Relaxed structures: NaBa4CuC2O10

One point defect at a time was put into NaBa4CuC2O10: C vacancy; O vacancy (site 1 of 3); Ba interstitial. The perfect cell has 36 atoms. Its lattice was held, and the atoms relaxed.

NaBa4CuC2O10 (I-42m), relaxed in HSE06:
{"group": "I-42m", "cell": {"a": 5.838, "c": 15.434}, "sites": [["Ba", "8h", 0, 0.5, 0.1163], ["C", "4e", 0, 0, 0.2338], ["Cu", "2b", 0, 0, 0.5], ["Na", "2a", 0, 0, 0], ["O", "4e", 0, 0, 0.15], ["O", "8i", 0.1356, 0.1356, 0.2738], ["O", "8i", 0.2217, 0.2217, 0.5027]]}

NaBa4CuC2O10 (I-42m), relaxed in PBEsol:
{"group": "I-42m", "cell": {"a": 5.784, "c": 15.318}, "sites": [["Ba", "8h", 0, 0.5, 0.1171], ["C", "4e", 0, 0, 0.2335], ["Cu", "2b", 0, 0, 0.5], ["Na", "2a", 0, 0, 0], ["O", "4e", 0, 0, 0.1484], ["O", "8i", 0.1381, 0.1381, 0.2739], ["O", "8i", 0.2239, 0.2239, 0.5027]]}

NaBa4CuC2O10 (I-42m), relaxed in r2SCAN+rVV10:
{"group": "I-42m", "cell": {"a": 5.795, "c": 15.331}, "sites": [["Ba", "8h", 0, 0.5, 0.1177], ["C", "4e", 0, 0, 0.2319], ["Cu", "2b", 0, 0, 0.5], ["Na", "2a", 0, 0, 0], ["O", "4e", 0, 0, 0.1473], ["O", "8i", 0.1375, 0.1375, 0.2722], ["O", "8i", 0.2236, 0.2236, 0.5023]]}

A neutral C vacancy in NaBa4CuC2O10 (I-42m), 36-atom cell, relaxed in HSE06:
35
Lattice="5.8384 5.8384 0 5.8384 -5.8384 0 -2.9192 -2.9192 -7.7168" pbc="T T T"
O 4.548 -4.548 -7.704
Na 2.924 -2.924 -7.675
O 1.312 -1.312 -7.698
O 4.562 1.276 -7.658
Ba 2.909 -5.855 -5.95
Ba 0.037 -2.958 -5.929
Ba 5.855 -2.909 -5.95
Ba 2.958 -0.037 -5.929
O 8.751 -2.913 -5.409
O 2.979 -2.979 -5.245
O 5.017 -6.599 -4.245
O 6.599 -5.017 -4.245
O 5.092 -0.835 -4.212
O 6.673 0.747 -4.212
O 2.346 -2.346 -4.124
C 2.949 2.89 -4.117
C 5.833 -5.833 -3.627
C 5.876 -0.037 -3.6
O 8.014 -2.176 -3.455
O 3.759 2.08 -3.546
O 2.834 -2.834 -2.874
O 0.037 -0.037 -2.337
O 5.864 -0.026 -2.302
Ba 5.832 -2.899 -1.81
Ba 2.97 -0.077 -1.824
Ba 8.738 0.006 -1.81
Ba 5.916 2.868 -1.824
O 1.639 1.611 -0.075
O 4.228 4.199 -0.075
O 4.229 -4.229 -0.02
Cu 2.934 -2.934 -0.009
O 4.233 -1.639 -0.018
Na 0.023 -0.023 -0.017
O 7.477 1.606 -0.018
Cu 2.934 2.904 -0.031

A neutral C vacancy in NaBa4CuC2O10 (I-42m), 36-atom cell, relaxed in PBEsol:
35
Lattice="5.7843 5.7843 0 5.7843 -5.7843 0 -2.8922 -2.8922 -7.659" pbc="T T T"
O 4.492 -4.492 -7.649
Na 2.896 -2.896 -7.611
O 1.311 -1.311 -7.65
O 4.509 1.276 -7.604
Ba 2.88 -5.808 -5.899
Ba 0.035 -2.932 -5.875
Ba 5.808 -2.88 -5.899
Ba 2.932 -0.035 -5.875
O 8.673 -2.889 -5.397
O 2.936 -2.936 -5.213
O 4.964 -6.561 -4.221
O 6.561 -4.964 -4.221
O 5.029 -0.841 -4.181
O 6.626 0.756 -4.181
O 2.308 -2.308 -4.059
C 2.923 2.862 -4.094
C 5.784 -5.784 -3.6
C 5.821 -0.037 -3.568
O 3.739 2.046 -3.519
O 7.925 -2.141 -3.434
O 2.811 -2.811 -2.799
O 0.035 -0.035 -2.3
O 5.81 -0.026 -2.259
Ba 5.774 -2.872 -1.815
Ba 2.943 -0.078 -1.828
Ba 8.657 0.01 -1.815
Ba 5.863 2.841 -1.828
O 1.61 1.584 -0.077
O 4.2 4.174 -0.077
O 4.204 -4.204 -0.023
Cu 2.909 -2.909 -0.012
O 4.208 -1.613 -0.019
Na 0.025 -0.025 -0.023
O 7.397 1.576 -0.019
Cu 2.905 2.879 -0.033

A neutral C vacancy in NaBa4CuC2O10 (I-42m), 36-atom cell, relaxed in r2SCAN:
35
Lattice="5.8258 5.8258 0 5.8258 -5.8258 0 -2.9129 -2.9129 -7.7123" pbc="T T T"
O 4.53 -4.53 -7.702
Na 2.917 -2.917 -7.672
O 1.316 -1.316 -7.711
O 4.546 1.28 -7.668
Ba 2.9 -5.848 -5.936
Ba 0.036 -2.951 -5.918
Ba 5.848 -2.9 -5.936
Ba 2.951 -0.036 -5.918
O 2.919 2.907 -5.443
O 2.955 -2.955 -5.253
O 5.011 -6.602 -4.224
O 6.602 -5.011 -4.224
O 5.066 -0.832 -4.191
O 6.657 0.759 -4.191
O 2.337 -2.337 -4.081
C 2.939 2.887 -4.144
C 0.001 -0.001 -3.604
C 5.858 -0.032 -3.579
O 3.745 2.081 -3.552
O 7.977 -2.151 -3.503
O 2.862 -2.862 -2.834
O 0.035 -0.035 -2.308
O 5.85 -0.024 -2.274
Ba 5.814 -2.896 -1.833
Ba 2.962 -0.079 -1.847
Ba 8.722 0.012 -1.833
Ba 5.905 2.864 -1.847
O 1.628 1.601 -0.075
O 4.225 4.198 -0.075
O 4.229 -4.229 -0.021
Cu 2.929 -2.929 -0.012
O 4.233 -1.629 -0.017
Na 0.024 -0.024 -0.023
O 7.455 1.593 -0.017
Cu 2.926 2.899 -0.035

A neutral C vacancy in NaBa4CuC2O10 (I-42m), 36-atom cell, relaxed in r2SCAN+rVV10:
35
Lattice="5.7947 5.7947 0 5.7947 -5.7947 0 -2.8973 -2.8973 -7.6655" pbc="T T T"
O 4.501 -4.501 -7.657
Na 2.901 -2.901 -7.622
O 4.516 1.278 -7.624
Ba 2.885 -5.815 -5.896
Ba 0.033 -2.933 -5.879
Ba 5.815 -2.885 -5.896
Ba 2.933 -0.033 -5.879
O 2.903 2.891 -5.419
O 2.936 -2.936 -5.217
O 4.984 -6.577 -4.2
O 6.577 -4.984 -4.2
O 5.032 -0.83 -4.167
O 6.624 0.762 -4.167
C 2.924 2.871 -4.122
O 2.328 -2.328 -4.037
C 0.003 -0.003 -3.581
C 5.824 -0.029 -3.555
O 7.932 -2.137 -3.479
O 3.731 2.063 -3.531
O 2.867 -2.867 -2.801
O 0.033 -0.033 -2.286
O 5.817 -0.023 -2.252
Ba 5.776 -2.881 -1.834
Ba 2.944 -0.08 -1.845
Ba 8.676 0.018 -1.834
Ba 5.874 2.851 -1.845
O 1.614 1.589 -0.078
O 4.205 4.18 -0.078
O 4.209 -4.209 -0.019
Cu 2.912 -2.912 -0.011
O 4.213 -1.616 -0.016
Na 0.022 -0.022 -0.023
O 4.208 1.586 -0.007
O 7.41 1.582 -0.016
Cu 2.909 2.885 -0.04

A neutral O vacancy (site 1 of 3) in NaBa4CuC2O10 (I-42m), 36-atom cell, relaxed in HSE06:
35
Lattice="5.8384 5.8384 0 5.8384 -5.8384 0 -2.9192 -2.9192 -7.7168" pbc="T T T"
Na 2.919 -2.919 -7.664
O 7.132 -1.293 -7.676
Cu 0 0 -7.691
Cu 5.838 0 -7.692
O 4.545 1.293 -7.676
Na 2.919 2.919 -7.695
O 4.539 -4.539 -7.631
O 1.3 -1.3 -7.631
Ba 2.922 -5.836 -5.884
Ba 0.002 -2.917 -5.884
Ba 5.836 -2.922 -5.884
Ba 2.917 -0.002 -5.884
O 2.919 2.919 -5.373
C 2.919 -2.919 -4.425
O -0.792 -0.792 -4.205
O 5.048 -0.791 -4.177
O 0.792 0.792 -4.205
O 6.629 0.791 -4.177
C 2.919 2.919 -4.079
O 3.7 -3.7 -3.76
O 2.138 -2.138 -3.76
C 0 0 -3.591
C 5.838 0 -3.563
O 7.966 -2.128 -3.463
O 3.711 2.128 -3.463
O 0 0 -2.297
O 5.838 0 -2.267
Ba 5.819 -2.916 -1.785
Ba 2.923 -0.02 -1.785
Ba 8.754 0.02 -1.785
Ba 5.858 2.916 -1.785
O 4.216 -1.623 -0.003
O 1.625 1.625 -0.033
O 7.461 1.623 -0.003
O 4.213 4.213 -0.033

A neutral O vacancy (site 1 of 3) in NaBa4CuC2O10 (I-42m), 36-atom cell, relaxed in PBEsol:
35
Lattice="5.7843 5.7843 0 5.7843 -5.7843 0 -2.8922 -2.8922 -7.659" pbc="T T T"
O 1.297 -4.487 -7.656
O 4.487 -1.297 -7.656
O 4.484 -4.484 -7.572
Na 2.892 -2.892 -7.572
O 1.3 -1.3 -7.572
O 7.079 -1.294 -7.626
Cu 0 0 -7.633
Cu 5.784 0 -7.637
O 4.49 1.294 -7.626
Na 2.892 2.892 -7.641
Ba 2.892 -5.788 -5.83
Ba -0.004 -2.892 -5.83
Ba 5.788 -2.892 -5.83
Ba 2.892 0.004 -5.83
O 2.892 2.892 -5.358
C 2.892 -2.892 -4.417
O -0.799 -0.799 -4.178
O 0.799 0.799 -4.178
O 4.986 -0.799 -4.138
O 6.583 0.799 -4.138
C 2.892 2.892 -4.054
O 3.679 -3.679 -3.754
O 2.105 -2.105 -3.754
C 0 0 -3.562
C 5.784 0 -3.523
O 7.878 -2.093 -3.436
O 3.691 2.093 -3.436
O 0 0 -2.258
O 5.784 0 -2.217
Ba 5.765 -2.885 -1.781
Ba 2.899 -0.019 -1.781
Ba 8.669 0.019 -1.781
Ba 5.804 2.885 -1.781
O 1.597 1.597 -0.037
O 4.187 4.187 -0.037

A neutral O vacancy (site 1 of 3) in NaBa4CuC2O10 (I-42m), 36-atom cell, relaxed in r2SCAN:
35
Lattice="5.8258 5.8258 0 5.8258 -5.8258 0 -2.9129 -2.9129 -7.7123" pbc="T T T"
O 1.301 -4.525 -7.708
Na 2.913 -2.913 -7.652
O 4.525 -1.301 -7.708
O 7.123 -1.298 -7.678
Cu 0 0 -7.689
Cu 5.826 0 -7.688
O 4.528 1.298 -7.678
Na 2.913 2.913 -7.694
O 4.521 -4.521 -7.633
O 1.304 -1.304 -7.633
Ba 2.914 -5.828 -5.87
Ba -0.002 -2.912 -5.87
Ba 5.828 -2.914 -5.87
Ba 2.912 0.002 -5.87
O 2.913 2.913 -5.403
C 2.913 -2.913 -4.442
O -0.797 -0.797 -4.182
O 5.03 -0.796 -4.15
O 0.797 0.797 -4.182
O 6.621 0.796 -4.15
C 2.913 2.913 -4.103
O 3.698 -3.698 -3.772
O 2.128 -2.128 -3.772
C 0 0 -3.567
O 7.942 -2.117 -3.486
C 5.826 0 -3.537
O 3.709 2.117 -3.486
O 0 0 -2.267
O 5.826 0 -2.235
Ba 5.805 -2.909 -1.802
Ba 2.917 -0.021 -1.802
Ba 8.735 0.021 -1.802
Ba 5.847 2.909 -1.802
O 1.615 1.615 -0.032
O 4.211 4.211 -0.032

A neutral O vacancy (site 1 of 3) in NaBa4CuC2O10 (I-42m), 36-atom cell, relaxed in r2SCAN+rVV10:
35
Lattice="5.7947 5.7947 0 5.7947 -5.7947 0 -2.8973 -2.8973 -7.6655" pbc="T T T"
O 1.297 -4.497 -7.66
O 4.497 -1.297 -7.66
O 4.494 -4.494 -7.59
Na 2.897 -2.897 -7.594
O 1.301 -1.301 -7.59
O 7.089 -1.294 -7.631
Cu 0 0 -7.645
Cu 5.795 0 -7.641
O 4.5 1.294 -7.631
Na 2.897 2.897 -7.65
Ba 2.897 -5.798 -5.831
Ba -0.003 -2.897 -5.831
Ba 5.798 -2.897 -5.831
Ba 2.897 0.003 -5.831
O 2.897 2.897 -5.382
C 2.897 -2.897 -4.414
O -0.797 -0.797 -4.157
O 0.797 0.797 -4.157
O 4.999 -0.796 -4.123
O 6.591 0.796 -4.123
C 2.897 2.897 -4.083
O 3.682 -3.682 -3.741
O 2.113 -2.113 -3.741
O 7.895 -2.101 -3.467
C 0 0 -3.543
C 5.795 0 -3.51
O 3.694 2.101 -3.467
O 0 0 -2.244
O 5.795 0 -2.209
Ba 5.771 -2.893 -1.801
Ba 2.901 -0.024 -1.801
Ba 8.688 0.024 -1.801
Ba 5.818 2.893 -1.801
O 1.602 1.602 -0.034
O 4.192 4.192 -0.034

A neutral Ba interstitial in NaBa4CuC2O10 (I-42m), 36-atom cell, relaxed in HSE06:
37
Lattice="5.8384 5.8384 0 5.8384 -5.8384 0 -2.9192 -2.9192 -7.7168" pbc="T T T"
Na 2.902 -2.902 -7.68
O 1.251 -4.527 -7.596
Na 8.722 -2.883 -7.623
O 1.405 -1.405 -7.577
O 4.527 -1.251 -7.596
O 7.072 -1.234 -7.568
Cu 5.789 0.05 -7.622
O 4.514 1.324 -7.583
Ba 5.755 -5.755 -6.527
Ba 2.661 -5.813 -5.864
Ba 0.013 -3.053 -5.852
Ba 5.813 -2.661 -5.864
Ba 3.053 -0.013 -5.852
O 3.096 2.742 -5.273
O 2.719 -2.719 -5.148
O 4.988 -0.726 -4.177
O 6.565 0.851 -4.177
C 8.604 -2.766 -4.091
O 4.036 -4.036 -3.97
C 3.12 -3.12 -3.994
O -0.549 -1.039 -4.027
O 1.039 0.549 -4.027
O 7.71 -1.871 -3.909
C 5.742 0.097 -3.54
C 0.136 -0.136 -3.418
O 3.335 2.504 -3.081
O 2.655 -2.655 -2.907
O 5.664 0.174 -2.278
O 5.778 -5.778 -2.181
Ba 5.618 -2.892 -1.745
Ba 8.731 0.221 -1.745
Ba 2.841 0.098 -1.605
Ba 5.741 2.998 -1.605
Cu 8.434 -2.595 -1.451
O 7.292 -1.454 -0.358
O 7.242 -4.244 -0.1
O 10.082 -1.404 -0.1

A neutral Ba interstitial in NaBa4CuC2O10 (I-42m), 36-atom cell, relaxed in PBEsol:
37
Lattice="5.7843 5.7843 0 5.7843 -5.7843 0 -2.8922 -2.8922 -7.659" pbc="T T T"
O 1.259 -4.467 -7.555
Na 2.876 -2.876 -7.6
Na 8.636 -2.852 -7.565
O 4.467 -1.259 -7.555
Cu 5.736 0.048 -7.578
O 1.382 -1.382 -7.537
O 7.026 -1.242 -7.533
O 4.452 1.332 -7.547
Ba 5.704 -5.704 -6.428
Ba 2.63 -5.754 -5.825
Ba 0.003 -3.03 -5.814
Ba 5.754 -2.63 -5.825
Ba 3.03 -0.003 -5.814
O 3.047 2.738 -5.247
O 2.694 -2.694 -5.145
C 8.504 -2.72 -4.051
O 4.92 -0.727 -4.138
O 6.512 0.865 -4.138
O 4.021 -4.021 -3.955
C 3.098 -3.098 -3.978
O -0.54 -1.064 -3.974
O 1.064 0.54 -3.974
O 7.604 -1.82 -3.859
C 5.69 0.094 -3.498
C 0.139 -0.139 -3.369
O 3.3 2.485 -3.041
O 2.627 -2.627 -2.885
O 5.631 0.153 -2.225
O 5.699 -5.699 -2.134
Ba 5.574 -2.857 -1.76
Ba 8.642 0.211 -1.76
Ba 2.823 0.086 -1.622
Ba 5.698 2.962 -1.622
Cu 8.382 -2.597 -1.389
O 7.233 -1.449 -0.325
O 7.193 -4.188 -0.126
O 9.972 -1.409 -0.126

A neutral Ba interstitial in NaBa4CuC2O10 (I-42m), 36-atom cell, relaxed in r2SCAN:
37
Lattice="5.8258 5.8258 0 5.8258 -5.8258 0 -2.9129 -2.9129 -7.7123" pbc="T T T"
Na 2.903 -2.903 -7.661
O 1.259 -4.508 -7.605
Na 8.702 -2.876 -7.622
O 1.408 -1.408 -7.586
O 4.508 -1.259 -7.605
O 7.068 -1.242 -7.591
Cu 5.778 0.048 -7.628
O 4.494 1.331 -7.589
Ba 5.756 -5.756 -6.498
Ba 2.659 -5.806 -5.87
Ba 5.806 -2.659 -5.87
Ba 0.004 -3.057 -5.842
Ba 3.057 -0.004 -5.842
O 3.06 2.766 -5.276
O 2.725 -2.725 -5.185
C 8.566 -2.741 -4.08
O 4.97 -0.731 -4.146
O 6.556 0.856 -4.146
O 4.036 -4.036 -3.973
C 3.116 -3.116 -4.015
O -0.566 -1.034 -4.002
O 1.034 0.566 -4.002
O 7.671 -1.845 -3.879
C 5.737 0.089 -3.508
C 0.125 -0.125 -3.393
O 3.323 2.503 -3.075
O 2.635 -2.635 -2.935
O 5.752 -5.752 -2.152
O 5.677 0.149 -2.238
Ba 5.607 -2.88 -1.781
Ba 8.706 0.219 -1.781
Ba 2.842 0.086 -1.632
Ba 5.74 2.984 -1.632
Cu 8.422 -2.596 -1.429
O 7.287 -1.461 -0.343
O 7.234 -4.237 -0.104
O 10.063 -1.408 -0.104

A neutral Ba interstitial in NaBa4CuC2O10 (I-42m), 36-atom cell, relaxed in r2SCAN+rVV10:
37
Lattice="5.7947 5.7947 0 5.7947 -5.7947 0 -2.8973 -2.8973 -7.6655" pbc="T T T"
O 1.257 -4.479 -7.564
Na 2.887 -2.887 -7.598
Na 8.653 -2.859 -7.578
O 1.397 -1.397 -7.559
O 4.479 -1.257 -7.564
O 7.036 -1.241 -7.558
Cu 5.748 0.046 -7.591
O 4.466 1.329 -7.554
Ba 5.727 -5.727 -6.437
Ba 2.647 -5.776 -5.835
Ba -0.008 -3.039 -5.811
Ba 5.776 -2.647 -5.835
Ba 3.039 0.008 -5.811
O 3.018 2.777 -5.264
O 2.703 -2.703 -5.16
C 8.514 -2.72 -4.056
O 4.935 -0.728 -4.116
O 6.523 0.86 -4.116
O 4.016 -4.016 -3.953
C 3.096 -3.096 -3.992
O -0.579 -1.025 -3.967
O 1.025 0.579 -3.967
O 7.622 -1.827 -3.827
C 5.709 0.086 -3.478
C 0.113 -0.113 -3.36
O 3.319 2.476 -3.074
O 2.616 -2.616 -2.91
O 5.663 0.132 -2.208
O 5.71 -5.71 -2.123
Ba 5.592 -2.86 -1.782
Ba 8.654 0.203 -1.782
Ba 2.835 0.072 -1.643
Ba 5.722 2.96 -1.643
Cu 8.408 -2.614 -1.395
O 7.252 -1.457 -0.315
O 7.206 -4.216 -0.112
O 10.011 -1.412 -0.112
